Relaxed structures: Ca2Pd4CuAs3

One point defect at a time was put into Ca2Pd4CuAs3: Pd vacancy (site 1 of 3); Ca-on-Pd antisite (site 2 of 3). The perfect cell has 30 atoms. Its lattice was held, and the atoms relaxed.

Ca2Pd4CuAs3 (P-4m2), relaxed in r2SCAN:
{"group": "P-4m2", "cell": {"a": 4.246, "c": 10.225}, "sites": [["As", "1d", 0, 0, 0.5], ["As", "2g", 0, 0.5, 0.1368], ["Ca", "2g", 0, 0.5, 0.7471], ["Cu", "1c", 0.5, 0.5, 0.5], ["Pd", "1a", 0, 0, 0], ["Pd", "1b", 0.5, 0.5, 0], ["Pd", "2g", 0, 0.5, 0.3726]]}

Ca2Pd4CuAs3 (P-4m2), relaxed in PBEsol:
{"group": "P-4m2", "cell": {"a": 4.21, "c": 10.173}, "sites": [["As", "1d", 0, 0, 0.5], ["As", "2g", 0, 0.5, 0.1361], ["Ca", "2g", 0, 0.5, 0.7462], ["Cu", "1c", 0.5, 0.5, 0.5], ["Pd", "1a", 0, 0, 0], ["Pd", "1b", 0.5, 0.5, 0], ["Pd", "2g", 0, 0.5, 0.3714]]}

A neutral Pd vacancy (site 1 of 3) in Ca2Pd4CuAs3 (P-4m2), 30-atom cell, relaxed in r2SCAN:
{"group": "C222", "cell": {"a": 6.005, "b": 18.015, "c": 10.225}, "sites": [["As", "2d", 0, 0, 0.5], ["As", "4h", 0, 0.3412, 0.5], ["As", "4k", 0.25, 0.25, 0.1478], ["As", "8l", 0.2428, 0.083, 0.8738], ["Ca", "4k", 0.25, 0.25, 0.7419], ["Ca", "8l", 0.2475, 0.0825, 0.2425], ["Cu", "2c", 0, 0.5, 0.5], ["Cu", "4h", 0, 0.1573, 0.5], ["Pd", "2b", 0, 0.5, 0], ["Pd", "4g", 0, 0.1724, 0], ["Pd", "4g", 0, 0.3323, 0], ["Pd", "4k", 0.25, 0.25, 0.3894], ["Pd", "8l", 0.2477, 0.4199, 0.6391]]}

A neutral Pd vacancy (site 1 of 3) in Ca2Pd4CuAs3 (P-4m2), 30-atom cell, relaxed in PBEsol:
{"group": "C222", "cell": {"a": 5.953, "b": 17.86, "c": 10.173}, "sites": [["As", "2d", 0, 0, 0.5], ["As", "4h", 0, 0.3417, 0.5], ["As", "4k", 0.25, 0.25, 0.1477], ["As", "8l", 0.2376, 0.0821, 0.876], ["Ca", "4k", 0.25, 0.25, 0.7407], ["Ca", "8l", 0.2494, 0.0828, 0.2444], ["Cu", "2c", 0, 0.5, 0.5], ["Cu", "4h", 0, 0.1567, 0.5], ["Pd", "2b", 0, 0.5, 0], ["Pd", "4g", 0, 0.1737, 0], ["Pd", "4g", 0, 0.3333, 0], ["Pd", "4k", 0.25, 0.25, 0.3889], ["Pd", "8l", 0.248, 0.4202, 0.6412]]}

A neutral Ca-on-Pd antisite (site 2 of 3) in Ca2Pd4CuAs3 (P-4m2), 30-atom cell, relaxed in r2SCAN:
{"group": "C222", "cell": {"a": 6.005, "b": 18.015, "c": 10.225}, "sites": [["As", "2d", 0, 0, 0.5], ["As", "4h", 0, 0.3219, 0.5], ["As", "4k", 0.25, 0.25, 0.1171], ["As", "8l", 0.2349, 0.0869, 0.8406], ["Ca", "2b", 0, 0.5, 0], ["Ca", "4k", 0.25, 0.25, 0.7583], ["Ca", "8l", 0.248, 0.0852, 0.2686], ["Cu", "2c", 0, 0.5, 0.5], ["Cu", "4h", 0, 0.1843, 0.5], ["Pd", "2a", 0, 0, 0], ["Pd", "4g", 0, 0.1602, 0], ["Pd", "4g", 0, 0.3355, 0], ["Pd", "4k", 0.25, 0.25, 0.3458], ["Pd", "8l", 0.2424, 0.0898, 0.6042]]}

A neutral Ca-on-Pd antisite (site 2 of 3) in Ca2Pd4CuAs3 (P-4m2), 30-atom cell, relaxed in PBEsol:
{"group": "C222", "cell": {"a": 5.953, "b": 17.86, "c": 10.173}, "sites": [["As", "2d", 0, 0, 0.5], ["As", "4h", 0, 0.322, 0.5], ["As", "4k", 0.25, 0.25, 0.117], ["As", "8l", 0.2338, 0.0868, 0.8418], ["Ca", "2b", 0, 0.5, 0], ["Ca", "4k", 0.25, 0.25, 0.7578], ["Ca", "8l", 0.2494, 0.085, 0.2692], ["Cu", "2c", 0, 0.5, 0.5], ["Cu", "4h", 0, 0.1837, 0.5], ["Pd", "2a", 0, 0, 0], ["Pd", "4g", 0, 0.1601, 0], ["Pd", "4g", 0, 0.3362, 0], ["Pd", "4k", 0.25, 0.25, 0.3457], ["Pd", "8l", 0.2426, 0.0898, 0.6063]]}
